Relaxed structures: Cu2CdSiS4

In Cu2CdSiS4, one S atom in 16 (site 2 of 3) was replaced by Br or Te. All runs used one cell of 32 atoms, in which the atoms and the lattice relaxed.

Br substituting for S (site 2 of 3) in Cu2CdSiS4 (Pmn21), 1 in 16, spin-polarized, relaxed in HSE06:
32
Lattice="0 -6.5475 -6.4626 0 6.4737 -6.3858 7.6394 0.0369 6.4242" pbc="T T T"
Cu 2.185 0.981 -9.886
Cd 0 -2.236 -9.49
Br 0 1.853 -9.018
S 2.176 -1.071 -8.765
Si 0 -4.468 -6.451
Cu 5.769 -1.247 -6.412
Cu 1.945 -1.111 -6.417
Cd 3.743 2.255 -6.372
Si 0 2.075 -6.131
S 0 -2.378 -5.937
S 1.746 -5.506 -5.754
S 5.893 1.005 -5.716
S 0 4.153 -5.556
S 1.733 1.006 -5.409
S 3.816 -1.962 -5.303
Cu 5.455 1.018 -3.462
Cd 0 -2.091 -3.428
Si 3.801 -2.111 -3.159
Cu 1.95 1.095 -3.093
Si 3.838 4.4 -3.121
S 3.81 -4.16 -2.547
S 3.829 2.35 -2.509
S 2.082 -1.127 -2.331
S 5.464 -1.034 -2.341
S 5.557 5.384 -2.293
S 0 1.935 -2.126
Cu 1.87 -1.21 0.012
Cu 5.694 -1.074 0.008
Cd 3.897 2.292 0.052
S 5.907 1.043 1.015
S 3.823 -1.925 1.121
Cu 5.69 1.132 3.331

Br substituting for S (site 2 of 3) in Cu2CdSiS4 (Pmn21), 1 in 16, spin-polarized, relaxed in PBEsol:
32
Lattice="0 -6.4378 -6.3695 0 6.3548 -6.2832 7.5477 0.0415 6.3263" pbc="T T T"
Cu 2.152 0.952 -9.719
Cd 0 -2.205 -9.368
Br 0 1.823 -8.853
S 2.124 -1.029 -8.6
Si 0 -4.401 -6.343
Cu 5.689 -1.236 -6.315
Cu 1.92 -1.093 -6.318
Cd 3.691 2.202 -6.283
Si 0 2.026 -6.084
S 0 -2.285 -5.869
S 1.747 -5.451 -5.635
S 5.801 0.945 -5.592
S 0 4.121 -5.505
S 3.77 -1.904 -5.269
S 1.724 0.95 -5.306
Cd 0 -1.995 -3.393
Cu 5.396 0.994 -3.393
Si 3.763 -2.073 -3.115
Si 3.784 4.323 -3.072
Cu 1.918 1.061 -3.05
S 3.775 -4.144 -2.532
S 3.773 2.252 -2.488
S 2.049 -1.081 -2.255
S 5.423 -0.988 -2.273
S 5.499 5.316 -2.212
S 0 1.866 -2.123
Cu 1.859 -1.194 0.012
Cu 5.628 -1.052 0.008
Cd 3.857 2.244 0.043
S 5.824 0.991 1.02
S 3.778 -1.862 1.058
Cu 5.629 1.103 3.276

Br substituting for S (site 2 of 3) in Cu2CdSiS4 (Pmn21), 1 in 16, spin-polarized, relaxed in r2SCAN:
32
Lattice="0 -6.4877 -6.4333 0 6.3985 -6.3405 7.6106 0.0446 6.3869" pbc="T T T"
Cu 2.185 0.959 -9.827
Cd 0 -2.211 -9.445
Br 0 1.831 -8.971
S 2.163 -1.05 -8.693
Si 0 -4.439 -6.417
Cu 5.737 -1.248 -6.375
Cu 1.94 -1.105 -6.382
Cd 3.721 2.214 -6.342
Si 0 2.04 -6.101
S 0 -2.333 -5.929
S 1.747 -5.477 -5.706
S 5.864 0.966 -5.66
S 0 4.13 -5.541
S 1.726 0.966 -5.356
S 3.799 -1.927 -5.291
Cd 0 -2.022 -3.427
Cu 5.425 1.003 -3.44
Si 3.791 -2.089 -3.143
Cu 1.935 1.067 -3.076
Si 3.82 4.355 -3.097
S 3.807 -4.153 -2.557
S 3.804 2.291 -2.511
S 2.076 -1.108 -2.287
S 5.448 -1.005 -2.306
S 5.535 5.335 -2.24
S 0 1.886 -2.126
Cu 1.874 -1.203 0.012
Cu 5.671 -1.06 0.005
Cd 3.89 2.259 0.044
S 5.885 1.011 1.031
S 3.811 -1.883 1.096
Cu 5.676 1.112 3.311

Br substituting for S (site 2 of 3) in Cu2CdSiS4 (Pmn21), 1 in 16, spin-polarized, relaxed in r2SCAN+D3(BJ):
32
Lattice="0 -6.4481 -6.4058 0 6.3525 -6.3065 7.5681 0.0478 6.3561" pbc="T T T"
Cu 2.171 0.95 -9.783
Cd 0 -2.195 -9.397
Br 0 1.81 -8.928
S 2.149 -1.043 -8.647
Si 0 -4.414 -6.39
Cu 1.928 -1.101 -6.354
Cu 5.702 -1.249 -6.347
Cd 3.697 2.198 -6.312
Si 0 2.026 -6.073
S 0 -2.316 -5.906
S 1.741 -5.448 -5.683
S 5.827 0.953 -5.633
S 0 4.105 -5.506
S 3.776 -1.914 -5.267
S 1.717 0.954 -5.328
Cd 0 -2.004 -3.418
Cu 5.397 0.998 -3.427
Si 3.771 -2.077 -3.127
Cu 1.924 1.057 -3.06
Si 3.798 4.324 -3.078
S 3.786 -4.133 -2.545
S 3.782 2.267 -2.495
S 2.06 -1.103 -2.271
S 5.419 -0.995 -2.291
S 5.508 5.297 -2.221
S 0 1.87 -2.119
Cu 1.866 -1.201 0.009
Cu 5.64 -1.053 0.002
Cd 3.871 2.246 0.044
S 5.851 1.002 1.028
S 3.792 -1.866 1.089
Cu 5.644 1.105 3.296

Te substituting for S (site 2 of 3) in Cu2CdSiS4 (Pmn21), 1 in 16, relaxed in HSE06:
32
Lattice="0 -6.5524 -6.3625 0 6.5176 -6.3266 7.7032 0.0174 6.3445" pbc="T T T"
Cu 2.162 1.041 -9.66
Cd 0 -2.253 -9.413
S 2.178 -1.09 -8.686
Te 0 1.849 -8.58
Si 0 -4.455 -6.332
Cu 5.801 -1.203 -6.342
Cu 1.942 -1.129 -6.348
Cd 3.815 2.271 -6.31
Si 0 2.089 -6.128
S 0 -2.369 -5.809
S 1.738 -5.497 -5.608
S 5.966 1.038 -5.59
S 0 4.163 -5.601
S 1.731 1.04 -5.42
S 3.846 -1.95 -5.275
Cd 0 -2.12 -3.266
Cu 5.541 1.058 -3.315
Si 3.836 -2.112 -3.131
Cu 1.932 1.132 -3.114
Si 3.867 4.423 -3.113
S 3.886 -4.165 -2.535
S 3.817 2.37 -2.517
S 2.143 -1.071 -2.323
S 5.526 -1.073 -2.342
S 5.56 5.464 -2.305
S 0 1.938 -2.105
Cu 1.902 -1.186 0.003
Cu 5.762 -1.112 -0.004
Cd 3.888 2.288 0.035
S 5.972 1.058 0.925
S 3.857 -1.932 1.07
Cu 5.772 1.149 3.23

Te substituting for S (site 2 of 3) in Cu2CdSiS4 (Pmn21), 1 in 16, relaxed in PBEsol:
32
Lattice="0 -6.4411 -6.2865 0 6.3933 -6.237 7.6097 0.0239 6.2618" pbc="T T T"
Cu 2.143 0.997 -9.537
Cd 0 -2.218 -9.295
S 2.136 -1.055 -8.542
Te 0 1.802 -8.498
Cu 5.727 -1.189 -6.258
Cu 1.919 -1.109 -6.265
Si 0 -4.382 -6.245
Cd 3.761 2.223 -6.237
Si 0 2.056 -6.044
S 0 -2.272 -5.757
S 1.742 -5.438 -5.516
S 5.867 0.979 -5.491
S 0 4.147 -5.533
S 1.727 0.983 -5.325
S 3.798 -1.888 -5.245
Cu 5.466 1.021 -3.275
Cd 0 -2.049 -3.241
Si 3.787 -2.082 -3.091
Cu 1.897 1.098 -3.078
Si 3.822 4.335 -3.067
S 3.848 -4.154 -2.523
S 3.761 2.263 -2.498
S 2.102 -1.027 -2.255
S 5.474 -1.032 -2.28
S 5.508 5.39 -2.231
S 0 1.869 -2.106
Cu 1.883 -1.165 0.004
Cu 5.691 -1.085 -0.003
Cd 3.849 2.247 0.025
S 5.882 1.007 0.937
S 3.812 -1.864 1.017
Cu 5.713 1.122 3.184

Te substituting for S (site 2 of 3) in Cu2CdSiS4 (Pmn21), 1 in 16, relaxed in r2SCAN:
32
Lattice="0 -6.4911 -6.3367 0 6.4432 -6.2871 7.6795 0.0239 6.3119" pbc="T T T"
Cu 2.154 1.014 -9.608
Cd 0 -2.229 -9.365
S 2.171 -1.076 -8.62
Te 0 1.835 -8.553
Si 0 -4.423 -6.302
Cu 5.78 -1.198 -6.307
Cu 1.94 -1.124 -6.315
Cd 3.799 2.23 -6.285
Si 0 2.065 -6.094
S 0 -2.321 -5.807
S 1.739 -5.466 -5.564
S 0 4.15 -5.578
S 5.94 1.001 -5.539
S 1.727 1.003 -5.375
S 3.834 -1.914 -5.265
Cd 0 -2.049 -3.27
Cu 5.526 1.038 -3.296
Si 3.824 -2.094 -3.117
Cu 1.916 1.109 -3.103
Si 3.856 4.373 -3.092
S 3.882 -4.161 -2.547
S 3.798 2.306 -2.522
S 5.509 -1.052 -2.308
S 2.139 -1.048 -2.283
S 5.54 5.419 -2.258
S 0 1.886 -2.106
Cu 1.9 -1.175 0.005
Cu 5.739 -1.1 -0.004
Cd 3.88 2.254 0.027
S 5.953 1.027 0.937
S 3.846 -1.89 1.047
Cu 5.763 1.133 3.208

Te substituting for S (site 2 of 3) in Cu2CdSiS4 (Pmn21), 1 in 16, relaxed in r2SCAN+D3(BJ):
32
Lattice="0 -6.4475 -6.3057 0 6.3965 -6.2528 7.6375 0.0255 6.2792" pbc="T T T"
Cu 2.143 1.005 -9.562
Cd 0 -2.212 -9.316
S 2.156 -1.069 -8.572
Te 0 1.823 -8.512
Si 0 -4.395 -6.27
Cu 5.748 -1.197 -6.275
Cu 1.93 -1.119 -6.285
Cd 3.776 2.211 -6.252
Si 0 2.05 -6.063
S 0 -2.3 -5.781
S 1.733 -5.433 -5.536
S 5.904 0.989 -5.51
S 0 4.126 -5.546
S 1.719 0.99 -5.345
S 3.812 -1.899 -5.24
Cd 0 -2.023 -3.259
Cu 5.494 1.03 -3.282
Si 3.802 -2.081 -3.1
Cu 1.905 1.102 -3.088
Si 3.835 4.341 -3.074
S 3.861 -4.14 -2.533
S 3.776 2.282 -2.507
S 2.125 -1.039 -2.266
S 5.481 -1.043 -2.293
S 5.512 5.383 -2.24
S 0 1.87 -2.098
Cu 1.89 -1.171 0.005
Cu 5.708 -1.094 -0.006
Cd 3.861 2.236 0.027
S 5.918 1.016 0.935
S 3.826 -1.873 1.039
Cu 5.732 1.128 3.192
